Na2NdBiSb (P4/nmm)

The starting structure is that of Li2NdSb2 (P4/nmm), with Li replaced by Na and half of the Sb replaced by Bi in one ordered arrangement.

The geometry is from PBEsol (VASP, 500 eV cutoff) under symmetry constraints. Single-point runs followed with all-electron PBE (FLEUR). Values from the machine-learned potential PET-OMat-S follow a separate relaxation.

Computing times, on virtual CPUs of a shared server
Method | k-points | One run
PBEsol (VASP) | 7×7×3 | not given
PBE (FLEUR) | 7×7×3 | 22 min on 4 CPUs
PET-OMat-S | n/a | under 1 s on 1 CPU
One run is the wall time to compute the 10-atom cell from scratch, at fixed geometry with those k-points, plus any analysis of its bands, orbitals and charges, which differs between methods.

A machine-learned potential finds that this structure, once disturbed, distorts and gains at least 191 meV per atom. The density of states is a broadened average over interpolated bands, and can be 20% or more from the value at the Fermi level itself. PBEsol: Without U the 4f levels lie too near the Fermi level. PBE: The open 4f shell is treated as ordinary bands, which puts it at or too near the Fermi level, so gaps aren't realistic. The spins were started parallel, and another order may lie lower.

{"space_group": "P4/nmm (No. 129, origin choice 1)", "abc_angstrom": [4.705, 4.705, 13.189], "angles": [90, 90, 90], "sites": [["Na", "2c", 0, 0.5, 0.3707], ["Na", "2a", 0, 0, 0], ["Sb", "2b", 0, 0, 0.5], ["Nd", "2c", 0.5, 0, 0.2741], ["Bi", "2c", 0, 0.5, 0.1613]]}

Property | Method and value
Formation energy (eV/atom) | PBEsol gives −0.396, PET-OMat-S gives −0.339
Spin moment per atom (μB) | PBEsol gives 0.71, PBE gives 0.71
Volume per atom (Å³) | PBEsol gives 29.19, PET-OMat-S gives 30.53
Density of states at E_F (states/eV per atom) | PBEsol gives 1.13, PBE gives 3.75

It has no band gap in PBEsol, and the states at the Fermi level are mainly Nd f.

At 0 K, PET-OMat-S finds it unstable, with imaginary vibration at the zone centre (down to 32i cm⁻¹).